Relaxed structures: TiPd3

In TiPd3, one Ti atom in 12 (site 1 of 2) was replaced by Nb or Hf. All runs used one cell of 48 atoms, in which the atoms and the lattice relaxed.

Nb substituting for Ti (site 1 of 2) in TiPd3 (P63/mmc), 1 in 12, relaxed in r2SCAN:
{"group": "P-31m", "cell": {"a": 9.541, "c": 9.014}, "sites": [["Nb", "1a", 0, 0, 0], ["Pd", "3f", 0, 0.5, 0], ["Pd", "3g", 0, 0.5, 0.5], ["Pd", "6i", 0.1668, 0.3335, 0], ["Pd", "6j", 0.1668, 0.3336, 0.5], ["Pd", "6k", 0, 0.1667, 0.2508], ["Pd", "12l", 0.167, 0.5004, 0.2499], ["Ti", "1b", 0, 0, 0.5], ["Ti", "2c", "1/3", "2/3", 0], ["Ti", "2d", "1/3", "2/3", 0.5], ["Ti", "6k", 0, 0.3341, 0.7493]]}

Nb substituting for Ti (site 1 of 2) in TiPd3 (P63/mmc), 1 in 12, relaxed in PBEsol:
{"group": "P-31m", "cell": {"a": 9.479, "c": 8.951}, "sites": [["Nb", "1a", 0, 0, 0], ["Pd", "3f", 0, 0.5, 0], ["Pd", "3g", 0, 0.5, 0.5], ["Pd", "6i", 0.1668, 0.3335, 0], ["Pd", "6j", 0.1668, 0.3335, 0.5], ["Pd", "6k", 0, 0.167, 0.2507], ["Pd", "12l", 0.1667, 0.5002, 0.2499], ["Ti", "1b", 0, 0, 0.5], ["Ti", "2c", "1/3", "2/3", 0], ["Ti", "2d", "1/3", "2/3", 0.5], ["Ti", "6k", 0, 0.3341, 0.7493]]}

Hf substituting for Ti (site 1 of 2) in TiPd3 (P63/mmc), 1 in 12, relaxed in r2SCAN:
{"group": "P-31m", "cell": {"a": 9.554, "c": 9.015}, "sites": [["Hf", "1a", 0, 0, 0], ["Pd", "3f", 0, 0.5, 0], ["Pd", "3g", 0, 0.5, 0.5], ["Pd", "6i", 0.1684, 0.3367, 0], ["Pd", "6j", 0.167, 0.3341, 0.5], ["Pd", "6k", 0, 0.1683, 0.2523], ["Pd", "12l", 0.1668, 0.501, 0.2503], ["Ti", "1b", 0, 0, 0.5], ["Ti", "2c", "1/3", "2/3", 0], ["Ti", "2d", "1/3", "2/3", 0.5], ["Ti", "6k", 0, 0.3337, 0.7497]]}

Hf substituting for Ti (site 1 of 2) in TiPd3 (P63/mmc), 1 in 12, relaxed in PBEsol:
{"group": "P-31m", "cell": {"a": 9.493, "c": 8.951}, "sites": [["Hf", "1a", 0, 0, 0], ["Pd", "3f", 0, 0.5, 0], ["Pd", "3g", 0, 0.5, 0.5], ["Pd", "6i", 0.1684, 0.3369, 0], ["Pd", "6j", 0.167, 0.3341, 0.5], ["Pd", "6k", 0, 0.1687, 0.2523], ["Pd", "12l", 0.1665, 0.5007, 0.2503], ["Ti", "1b", 0, 0, 0.5], ["Ti", "2c", "1/3", "2/3", 0], ["Ti", "2d", "1/3", "2/3", 0.5], ["Ti", "6k", 0, 0.3336, 0.7497]]}
